Relaxed structures: Y3ScGa2Se6

Biaxial strain was applied to Y3ScGa2Se6 in the (100) plane. Positive strain is tensile. Indices refer to the conventional cell of the ordered crystal (Cm). The atoms and the rest of the lattice relaxed, so that the only stress is the imposed one.

Y3ScGa2Se6 (Cm), relaxed in HSE06:
{"group": "Cm", "cell": {"a": 6.986, "b": 12.059, "c": 7.298, "beta": 108.59}, "sites": [["Ga", "4b", 0.1596, 0.3353, 0.4853], ["Sc", "2a", 0.1602, 0, 0.4714], ["Se", "2a", 0.058, 0.5, 0.7385], ["Se", "2a", 0.2713, 0.5, 0.2419], ["Se", "4b", 0.0906, 0.1521, 0.738], ["Se", "4b", 0.235, 0.163, 0.2444], ["Y", "2a", 0.3449, 0, 0.0053], ["Y", "4b", 0.3217, 0.3285, 0.9764]]}

Y3ScGa2Se6 (Cm), relaxed in HISS:
{"group": "Cm", "cell": {"a": 6.985, "b": 12.054, "c": 7.32, "beta": 108.53}, "sites": [["Ga", "4b", 0.1593, 0.3352, 0.4839], ["Sc", "2a", 0.1602, 0, 0.4729], ["Se", "2a", 0.0586, 0.5, 0.7391], ["Se", "2a", 0.2729, 0.5, 0.2404], ["Se", "4b", 0.0906, 0.1518, 0.7391], ["Se", "4b", 0.2337, 0.1616, 0.2436], ["Y", "2a", 0.3464, 0, 0.0056], ["Y", "4b", 0.3215, 0.3278, 0.977]]}

Y3ScGa2Se6 (Cm), -0.8% biaxial strain in the (100) plane, relaxed in r2SCAN:
{"group": "Cm", "cell": {"a": 7.029, "b": 11.967, "c": 7.239, "beta": 108.73}, "sites": [["Ga", "4b", 0.1602, 0.3352, 0.4871], ["Sc", "2a", 0.1584, 0, 0.4689], ["Se", "2a", 0.0558, 0.5, 0.7362], ["Se", "2a", 0.2698, 0.5, 0.2446], ["Se", "4b", 0.0888, 0.1526, 0.7358], ["Se", "4b", 0.2382, 0.1658, 0.2471], ["Y", "2a", 0.3447, 0, 0.0057], ["Y", "4b", 0.3226, 0.3293, 0.9749]]}

Y3ScGa2Se6 (Cm), -0.8% biaxial strain in the (100) plane, relaxed in PBEsol:
{"group": "Cm", "cell": {"a": 6.955, "b": 11.808, "c": 7.071, "beta": 109.08}, "sites": [["Ga", "4b", 0.1606, 0.3358, 0.4907], ["Sc", "2a", 0.1577, 0, 0.4638], ["Se", "2a", 0.0515, 0.5, 0.7338], ["Se", "2a", 0.2661, 0.5, 0.2496], ["Se", "4b", 0.0888, 0.153, 0.7317], ["Se", "4b", 0.2425, 0.1706, 0.2508], ["Y", "2a", 0.3406, 0, 0.0072], ["Y", "4b", 0.3244, 0.3318, 0.9723]]}

Y3ScGa2Se6 (Cm), -0.8% biaxial strain in the (100) plane, relaxed in HSE06:
{"group": "Cm", "cell": {"a": 7.029, "b": 11.96, "c": 7.238, "beta": 108.73}, "sites": [["Ga", "4b", 0.1583, 0.3358, 0.4853], ["Sc", "2a", 0.1601, 0, 0.4714], ["Se", "2a", 0.0555, 0.5, 0.7383], ["Se", "2a", 0.2729, 0.5, 0.2432], ["Se", "4b", 0.0899, 0.1519, 0.737], ["Se", "4b", 0.2361, 0.1646, 0.2458], ["Y", "2a", 0.3457, 0, 0.0068], ["Y", "4b", 0.3227, 0.3289, 0.9747]]}

Y3ScGa2Se6 (Cm), -0.8% biaxial strain in the (100) plane, relaxed in HISS:
{"group": "Cm", "cell": {"a": 7.022, "b": 11.961, "c": 7.26, "beta": 108.6}, "sites": [["Ga", "4b", 0.1583, 0.3355, 0.4839], ["Sc", "2a", 0.1601, 0, 0.473], ["Se", "2a", 0.0565, 0.5, 0.7387], ["Se", "2a", 0.2743, 0.5, 0.2416], ["Se", "4b", 0.09, 0.1517, 0.7382], ["Se", "4b", 0.2346, 0.1629, 0.2447], ["Y", "2a", 0.3474, 0, 0.0069], ["Y", "4b", 0.3223, 0.3281, 0.9757]]}

Y3ScGa2Se6 (Cm), +0.8% biaxial strain in the (100) plane, relaxed in r2SCAN:
{"group": "Cm", "cell": {"a": 6.951, "b": 12.16, "c": 7.356, "beta": 108.59}, "sites": [["Ga", "4b", 0.0042, 0.1655, 0.5128], ["Sc", "2a", 0.0075, 0.5, 0.5308], ["Se", "2a", 0.1064, 0, 0.2628], ["Se", "2a", 0.3993, 0.5, 0.758], ["Se", "4b", 0.0766, 0.3472, 0.2623], ["Se", "4b", 0.4306, 0.1631, 0.7556], ["Y", "2a", 0.3235, 0, 0.9969], ["Y", "4b", 0.3461, 0.3284, 0.0223]]}

Y3ScGa2Se6 (Cm), +0.8% biaxial strain in the (100) plane, relaxed in PBEsol:
{"group": "Cm", "cell": {"a": 6.872, "b": 11.999, "c": 7.185, "beta": 108.81}, "sites": [["Ga", "4b", 0.004, 0.165, 0.51], ["Sc", "2a", 0.008, 0.5, 0.5347], ["Se", "2a", 0.11, 0, 0.2648], ["Se", "2a", 0.4028, 0.5, 0.7537], ["Se", "4b", 0.0762, 0.3468, 0.2662], ["Se", "4b", 0.4268, 0.1676, 0.752], ["Y", "2a", 0.3278, 0, 0.9953], ["Y", "4b", 0.3446, 0.3307, 0.025]]}

Y3ScGa2Se6 (Cm), +0.8% biaxial strain in the (100) plane, relaxed in HSE06:
{"group": "Cm", "cell": {"a": 6.95, "b": 12.153, "c": 7.355, "beta": 108.53}, "sites": [["Ga", "4b", 0.0059, 0.165, 0.5146], ["Sc", "2a", 0.0063, 0.5, 0.5289], ["Se", "2a", 0.1067, 0, 0.2611], ["Se", "2a", 0.3965, 0.5, 0.7594], ["Se", "4b", 0.0755, 0.3478, 0.261], ["Se", "4b", 0.4326, 0.1617, 0.7568], ["Y", "2a", 0.3226, 0, 0.9959], ["Y", "4b", 0.3458, 0.3281, 0.0224]]}

Y3ScGa2Se6 (Cm), +0.8% biaxial strain in the (100) plane, relaxed in HISS:
{"group": "Cm", "cell": {"a": 6.948, "b": 12.154, "c": 7.378, "beta": 108.5}, "sites": [["Ga", "4b", 0.0059, 0.1653, 0.5158], ["Sc", "2a", 0.0061, 0.5, 0.5274], ["Se", "2a", 0.1064, 0, 0.2607], ["Se", "2a", 0.395, 0.5, 0.7606], ["Se", "4b", 0.0755, 0.3482, 0.2598], ["Se", "4b", 0.4339, 0.1603, 0.7577], ["Y", "2a", 0.321, 0, 0.9956], ["Y", "4b", 0.3462, 0.3276, 0.0218]]}

Y3ScGa2Se6 (Cm), +1.6% biaxial strain in the (100) plane, relaxed in r2SCAN:
{"group": "Cm", "cell": {"a": 6.917, "b": 12.257, "c": 7.415, "beta": 108.59}, "sites": [["Ga", "4b", 0.003, 0.1657, 0.5128], ["Sc", "2a", 0.007, 0.5, 0.531], ["Se", "2a", 0.1047, 0, 0.2622], ["Se", "2a", 0.4003, 0.5, 0.7593], ["Se", "4b", 0.0759, 0.347, 0.2613], ["Se", "4b", 0.4315, 0.1619, 0.7569], ["Y", "2a", 0.3245, 0, 0.9979], ["Y", "4b", 0.3471, 0.328, 0.0213]]}

Y3ScGa2Se6 (Cm), +1.6% biaxial strain in the (100) plane, relaxed in PBEsol:
{"group": "Cm", "cell": {"a": 6.831, "b": 12.094, "c": 7.242, "beta": 108.68}, "sites": [["Ga", "4b", 0.0029, 0.1654, 0.5102], ["Sc", "2a", 0.0075, 0.5, 0.5341], ["Se", "2a", 0.1075, 0, 0.2643], ["Se", "2a", 0.4037, 0.5, 0.7551], ["Se", "4b", 0.0754, 0.3467, 0.2651], ["Se", "4b", 0.428, 0.1662, 0.7534], ["Y", "2a", 0.3283, 0, 0.9965], ["Y", "4b", 0.346, 0.3301, 0.0237]]}

Y3ScGa2Se6 (Cm), +1.6% biaxial strain in the (100) plane, relaxed in HSE06:
{"group": "Cm", "cell": {"a": 6.915, "b": 12.249, "c": 7.414, "beta": 108.53}, "sites": [["Ga", "4b", 0.0046, 0.1653, 0.5145], ["Sc", "2a", 0.006, 0.5, 0.5294], ["Se", "2a", 0.1051, 0, 0.2605], ["Se", "2a", 0.3977, 0.5, 0.7606], ["Se", "4b", 0.0748, 0.3477, 0.2599], ["Se", "4b", 0.4334, 0.1606, 0.7579], ["Y", "2a", 0.3237, 0, 0.9969], ["Y", "4b", 0.3467, 0.3279, 0.0214]]}

Y3ScGa2Se6 (Cm), +1.6% biaxial strain in the (100) plane, relaxed in HISS:
{"group": "Cm", "cell": {"a": 6.916, "b": 12.251, "c": 7.437, "beta": 108.54}, "sites": [["Ga", "4b", 0.0047, 0.1654, 0.5157], ["Sc", "2a", 0.0058, 0.5, 0.528], ["Se", "2a", 0.1051, 0, 0.2601], ["Se", "2a", 0.3961, 0.5, 0.7618], ["Se", "4b", 0.0749, 0.348, 0.2588], ["Se", "4b", 0.4347, 0.1593, 0.7587], ["Y", "2a", 0.3222, 0, 0.9965], ["Y", "4b", 0.347, 0.3274, 0.021]]}

Y3ScGa2Se6 (Cm), +1.6% biaxial strain in the (100) plane, other dimensions held, relaxed in r2SCAN:
{"group": "Cm", "cell": {"a": 6.999, "b": 12.257, "c": 7.415, "beta": 108.91}, "sites": [["Ga", "4b", 0.0038, 0.1655, 0.5136], ["Sc", "2a", 0.0074, 0.5, 0.5311], ["Se", "2a", 0.1066, 0, 0.2616], ["Se", "2a", 0.3983, 0.5, 0.7594], ["Se", "4b", 0.0761, 0.3473, 0.2608], ["Se", "4b", 0.4318, 0.1619, 0.7567], ["Y", "2a", 0.3232, 0, 0.9969], ["Y", "4b", 0.3464, 0.3282, 0.0218]]}

Y3ScGa2Se6 (Cm), +1.6% biaxial strain in the (100) plane, other dimensions held, relaxed in PBEsol:
{"group": "Cm", "cell": {"a": 6.925, "b": 12.094, "c": 7.242, "beta": 109.23}, "sites": [["Ga", "4b", 0.0038, 0.165, 0.5111], ["Sc", "2a", 0.0079, 0.5, 0.5343], ["Se", "2a", 0.1102, 0, 0.2635], ["Se", "2a", 0.4015, 0.5, 0.7554], ["Se", "4b", 0.0756, 0.3469, 0.2645], ["Se", "4b", 0.4281, 0.1663, 0.753], ["Y", "2a", 0.327, 0, 0.995], ["Y", "4b", 0.345, 0.3304, 0.0247]]}

Y3ScGa2Se6 (Cm), +1.6% biaxial strain in the (100) plane, other dimensions held, relaxed in HSE06:
{"group": "Cm", "cell": {"a": 7.0, "b": 12.249, "c": 7.413, "beta": 108.89}, "sites": [["Ga", "4b", 0.0056, 0.165, 0.5155], ["Sc", "2a", 0.0064, 0.5, 0.5292], ["Se", "2a", 0.1071, 0, 0.2599], ["Se", "2a", 0.3955, 0.5, 0.7607], ["Se", "4b", 0.075, 0.3479, 0.2595], ["Se", "4b", 0.4337, 0.1605, 0.7578], ["Y", "2a", 0.3223, 0, 0.9959], ["Y", "4b", 0.346, 0.328, 0.0219]]}

Y3ScGa2Se6 (Cm), +1.6% biaxial strain in the (100) plane, other dimensions held, relaxed in HISS:
{"group": "Cm", "cell": {"a": 6.994, "b": 12.251, "c": 7.436, "beta": 108.81}, "sites": [["Ga", "4b", 0.0057, 0.1652, 0.5168], ["Sc", "2a", 0.0062, 0.5, 0.5277], ["Se", "2a", 0.1067, 0, 0.2593], ["Se", "2a", 0.3941, 0.5, 0.7619], ["Se", "4b", 0.0749, 0.3482, 0.2584], ["Se", "4b", 0.4349, 0.1592, 0.7585], ["Y", "2a", 0.3212, 0, 0.9956], ["Y", "4b", 0.3462, 0.3275, 0.0215]]}
